Relaxed structures: ZnMoO4

In ZnMoO4, every O atom was replaced by S or Se. Each began in the structure of ZnMoO4, and the atoms and the lattice relaxed within its symmetry.

ZnMoO4 (P2/c), relaxed in PBEsol (our DFT code):
{"group": "P2/c", "cell": {"a": 4.664, "b": 5.723, "c": 4.863, "beta": 90.17}, "sites": [["Mo", "2f", 0.5, 0.3126, 0.25], ["O", "4g", 0.2431, 0.1234, 0.0951], ["O", "4g", 0.2828, 0.395, 0.5622], ["Zn", "2e", 0, 0.1853, 0.75]]}

ZnMoO4 (P2/c), relaxed in OFR2 (VASP):
{"group": "P2/c", "cell": {"a": 4.668, "b": 5.729, "c": 4.871, "beta": 90.16}, "sites": [["Mo", "2f", 0.5, 0.3116, 0.25], ["O", "4g", 0.2429, 0.1221, 0.0946], ["O", "4g", 0.282, 0.3956, 0.5617], ["Zn", "2e", 0, 0.1863, 0.75]]}

ZnMoS4 (P2/c), relaxed in OFR2 (VASP):
{"group": "P2/c", "cell": {"a": 5.538, "b": 7.804, "c": 5.703, "beta": 95.87}, "sites": [["Mo", "2f", 0.5, 0.3193, 0.25], ["S", "4g", 0.2329, 0.1392, 0.0723], ["S", "4g", 0.2746, 0.419, 0.5504], ["Zn", "2e", 0, 0.2627, 0.75]]}

ZnMoS4 (P2/c), relaxed in r2SCAN (VASP):
{"group": "P2/c", "cell": {"a": 5.61, "b": 8.025, "c": 5.727, "beta": 96.78}, "sites": [["Mo", "2f", 0.5, 0.3216, 0.25], ["S", "4g", 0.2363, 0.1481, 0.0665], ["S", "4g", 0.2759, 0.42, 0.5457], ["Zn", "2e", 0, 0.2779, 0.75]]}

ZnMoSe4 (P2/c), unstable to distortion according to a learned potential, relaxed in OFR2 (VASP):
{"group": "P2/c", "cell": {"a": 5.636, "b": 7.535, "c": 6.169, "beta": 90.08}, "sites": [["Mo", "2f", 0.5, 0.3235, 0.25], ["Se", "4g", 0.2328, 0.1179, 0.4017], ["Se", "4g", 0.2602, 0.4093, 0.9278], ["Zn", "2e", 0, 0.1799, 0.75]]}
